Relaxed structures: TiWGe

Biaxial strain was applied to TiWGe in the (11-20) plane. Positive strain is tensile. Indices refer to the conventional cell of the ordered crystal (P-62m). The atoms and the rest of the lattice relaxed, so that the only stress is the imposed one.

TiWGe (P-62m), relaxed in r2SCAN (VASP):
{"group": "P-62m", "cell": {"a": 7.028, "c": 3.306}, "sites": [["Ge", "1b", 0, 0, 0.5], ["Ge", "2c", "1/3", "2/3", 0], ["Ti", "3g", 0, 0.3851, 0.5], ["W", "3f", 0, 0.7341, 0]]}

TiWGe (P-62m), -1% biaxial strain in the (11-20) plane, relaxed in r2SCAN (VASP):
{"group": "Amm2", "cell": {"a": 3.273, "b": 12.051, "c": 7.101}, "sites": [["Ge", "2b", 0.5, 0, 0.9993], ["Ge", "4d", 0, 0.1665, 0.5004], ["Ti", "2b", 0.5, 0, 0.6159], ["Ti", "4e", 0.5, 0.192, 0.1957], ["W", "2a", 0, 0, 0.2641], ["W", "4d", 0, 0.1335, 0.8641]]}

TiWGe (P-62m), -1% biaxial strain in the (11-20) plane, relaxed in PBEsol (GPAW):
{"group": "Amm2", "cell": {"a": 3.236, "b": 12.02, "c": 7.085}, "sites": [["Ge", "2b", 0.5, 0, 0.9999], ["Ge", "4d", 0, 0.1665, 0.5004], ["Ti", "2b", 0.5, 0, 0.6143], ["Ti", "4e", 0.5, 0.193, 0.196], ["W", "2a", 0, 0, 0.2657], ["W", "4d", 0, 0.1339, 0.8636]]}

TiWGe (P-62m), -0.5% biaxial strain in the (11-20) plane, relaxed in r2SCAN (VASP):
{"group": "Amm2", "cell": {"a": 3.29, "b": 12.112, "c": 7.065}, "sites": [["Ge", "2b", 0.5, 0, 0.9996], ["Ge", "4d", 0, 0.1665, 0.5002], ["Ti", "2b", 0.5, 0, 0.6154], ["Ti", "4e", 0.5, 0.1922, 0.1942], ["W", "2a", 0, 0, 0.2649], ["W", "4d", 0, 0.1332, 0.8656]]}

TiWGe (P-62m), -0.5% biaxial strain in the (11-20) plane, relaxed in PBEsol (GPAW):
{"group": "Amm2", "cell": {"a": 3.252, "b": 12.081, "c": 7.048}, "sites": [["Ge", "2b", 0.5, 0, 0.9999], ["Ge", "4d", 0, 0.1666, 0.5002], ["Ti", "2b", 0.5, 0, 0.6138], ["Ti", "4e", 0.5, 0.1932, 0.1949], ["W", "2a", 0, 0, 0.2663], ["W", "4d", 0, 0.1338, 0.865]]}

TiWGe (P-62m), +0.5% biaxial strain in the (11-20) plane, relaxed in r2SCAN (VASP):
{"group": "Amm2", "cell": {"a": 3.323, "b": 12.234, "c": 6.988}, "sites": [["Ge", "2b", 0.5, 0, 0.9993], ["Ge", "4d", 0, 0.1668, 0.5002], ["Ti", "2b", 0.5, 0, 0.3862], ["Ti", "4e", 0.5, 0.1932, 0.8094], ["W", "2a", 0, 0, 0.7326], ["W", "4d", 0, 0.1327, 0.1313]]}

TiWGe (P-62m), +0.5% biaxial strain in the (11-20) plane, relaxed in PBEsol (GPAW):
{"group": "Amm2", "cell": {"a": 3.285, "b": 12.202, "c": 6.971}, "sites": [["Ge", "2b", 0.5, 0, 0.9998], ["Ge", "4d", 0, 0.1668, 0.5002], ["Ti", "2b", 0.5, 0, 0.3879], ["Ti", "4e", 0.5, 0.1938, 0.8079], ["W", "2a", 0, 0, 0.732], ["W", "4d", 0, 0.1334, 0.1321]]}

TiWGe (P-62m), +1% biaxial strain in the (11-20) plane, relaxed in r2SCAN (VASP):
{"group": "Amm2", "cell": {"a": 3.34, "b": 12.294, "c": 6.946}, "sites": [["Ge", "2b", 0.5, 0, 0.9985], ["Ge", "4d", 0, 0.167, 0.5004], ["Ti", "2b", 0.5, 0, 0.3876], ["Ti", "4e", 0.5, 0.1941, 0.8115], ["W", "2a", 0, 0, 0.7309], ["W", "4d", 0, 0.1325, 0.1296]]}

TiWGe (P-62m), +1% biaxial strain in the (11-20) plane, relaxed in PBEsol (GPAW):
{"group": "Amm2", "cell": {"a": 3.301, "b": 12.263, "c": 6.933}, "sites": [["Ge", "2b", 0.5, 0, 0.9994], ["Ge", "4d", 0, 0.167, 0.5004], ["Ti", "2b", 0.5, 0, 0.389], ["Ti", "4e", 0.5, 0.1944, 0.8096], ["W", "2a", 0, 0, 0.7306], ["W", "4d", 0, 0.1331, 0.1305]]}

TiWGe (P-62m), +1% biaxial strain in the (11-20) plane, other dimensions held, relaxed in r2SCAN (VASP):
{"group": "Amm2", "cell": {"a": 3.34, "b": 12.294, "c": 7.028}, "sites": [["Ge", "2b", 0.5, 0, 0.9993], ["Ge", "4d", 0, 0.1668, 0.5002], ["Ti", "2b", 0.5, 0, 0.3852], ["Ti", "4e", 0.5, 0.1927, 0.8099], ["W", "2a", 0, 0, 0.7331], ["W", "4d", 0, 0.1325, 0.1312]]}

TiWGe (P-62m), +1% biaxial strain in the (11-20) plane, other dimensions held, relaxed in PBEsol (GPAW):
{"group": "Amm2", "cell": {"a": 3.301, "b": 12.263, "c": 7.01}, "sites": [["Ge", "2b", 0.5, 0, 0.9997], ["Ge", "4d", 0, 0.1668, 0.5002], ["Ti", "2b", 0.5, 0, 0.3869], ["Ti", "4e", 0.5, 0.1934, 0.8085], ["W", "2a", 0, 0, 0.7323], ["W", "4d", 0, 0.1331, 0.1318]]}
